Monoclinic MnNi3Ga from first principles

The starting structure is a calculated one from the Alexandria database (agm005889117).

How was it computed?
PBEsol: plane-wave DFT, gave the structure
HSE06: hybrid DFT, at the PBEsol geometry
PET-OMat-S: machine-learned potential, relaxed for itself

Computing times, on virtual CPUs of a shared AMD EPYC server
Method | k-points | One run
PBEsol | 9×9×8 | 2 min on 2 CPUs
r2SCAN | 9×9×8 | 2.3 min on 2 CPUs
HSE06 | 9×9×8 | 2 min on 16 CPUs
PET-OMat-S | n/a | under 1 s on 1 CPU
PBEsol+DMFT (w2dynamics) | 8×8×8 | not given
One run is the wall time to compute the 10-atom cell from scratch, at fixed geometry with those k-points, plus any analysis of its bands, orbitals and charges, which differs between methods. DMFT's k-points and times are for primitive cells, which can have fewer atoms, and one run covers its bands and all the iterations of its loop.

The formation energy's elemental references include antiferromagnetic fcc Mn. HSE06 tends to make a metal's bands too wide and its moments too large, so a GGA is often nearer to measurement. The density of states is a broadened average over interpolated bands, and can be 20% or more from the value at the Fermi level itself. Bulk MnNi3Ga was computed with parallel spins. At its relaxed geometry under PBEsol, the lower of two antiparallel starts ends within 15 meV per magnetic atom, so the true order is left open.

What does the calculation predict?
Property | PBEsol | HSE06 | PET-OMat-S
Formation energy (eV/atom) | −0.237 | n/a | −0.250
Spin moment per atom (μB) | 0.72 | 1.07 | n/a
Volume per atom (Å³) | 11.24 | n/a | 11.70
Bulk modulus (GPa) | 189 | n/a | 143
Density of states at E_F (states/eV per atom) | 0.76 | 0.30 | n/a
Shear modulus (GPa) | 75 | n/a | 68

It has no band gap in PBEsol, and the states at the Fermi level are mainly Ni d and Mn d. It has none in HSE06 either. Dynamical mean-field theory (PBEsol+DMFT in w2dynamics; U = 6 eV and J = 0.76 eV on Mn d; U = 8.5 eV and J = 0.93 eV on Ni d) describes the paramagnet at 600 K. Such results depend on U and J. The paramagnet is a bad metal, in which d electrons of Mn scatter too strongly to form quasiparticles, so it has no mass enhancement. It has unscreened d moments of up to 3.2 μB.

What is known of its stability?
At 0 K, PBEsol finds no imaginary vibration at the zone centre.

Where are the atoms?
The crystal is monoclinic (C2/c). Its primitive cell in POSCAR format:
MnNi3Ga
1.0
2.1232 -6.4432 -0.0107
2.1232 6.4432 -0.0107
-1.075 0 4.1143
Mn Ni Ga
2 6 2
Direct
0.8542 0.1458 0.75
0.1458 0.8542 0.25
0.449 0.551 0.75
0.551 0.449 0.25
0.2503 0.7497 0.75
0.7497 0.2503 0.25
0.0496 0.9504 0.75
0.9504 0.0496 0.25
0.6465 0.3535 0.75
0.3535 0.6465 0.25